Tetragonal Na2CuInP2 from first principles

This crystal was derived from Na2AgInP2 (P-4m2; itself made from NaZnAs by substitution) by replacing Ag by Cu.

PBE: plane-wave DFT (VASP), gave the structure
HSE03: hybrid DFT (VASP), at the PBE geometry
PET-OMAD-S: machine-learned potential, relaxed for itself
MS2: meta-GGA DFT (GPAW), relaxed for itself

Computing times, on virtual CPUs of a shared server
Method | k-points | One run
PBE (VASP) | 6×6×3 | not given
MS2 (GPAW) | 6×6×3 | 68 s on 2 CPUs
HSE03 (VASP) | 3×3×2 | not given
PET-OMAD-S | n/a | under 1 s on 1 CPU
One run is the wall time to compute the 6-atom cell from scratch, at fixed geometry with those k-points, plus any analysis of its bands, orbitals and charges, which differs between methods.

The formation energy's elemental references include orthorhombic P.

data_Na2CuInP2
_symmetry_space_group_name_H-M 'P-4m2'
_symmetry_Int_Tables_number 115
_cell_length_a 4.134
_cell_length_b 4.134
_cell_length_c 7.116
_cell_angle_alpha 90
_cell_angle_beta 90
_cell_angle_gamma 90
loop_
_atom_site_label
_atom_site_fract_x
_atom_site_fract_y
_atom_site_fract_z
Na1 0.5 0 0.3579
P1 0 0.5 0.2238
Cu1 0 0 0
In1 0.5 0.5 0

At 0 K, PBE finds no imaginary vibration at the zone centre.

Property | Method and value
Band gap (eV) | PBE gives 0.00, HSE03 gives 0.59, MS2 gives 0.43
Formation energy (eV/atom) | PBE gives −0.269, PET-OMAD-S gives −0.267, MS2 gives −0.287
Volume per atom (Å³) | PBE gives 20.27, PET-OMAD-S gives 19.54, MS2 gives 19.47
Bulk modulus (GPa) | PBE gives 43, PET-OMAD-S gives 44
Harmonic-mean electron mass (m_e) | MS2 gives 0.102
Harmonic-mean hole mass (m_e) | MS2 gives 0.23
Highest TO phonon at Γ (cm⁻¹) | PBE gives 279, PET-OMAD-S gives 296

It has no band gap in PBE.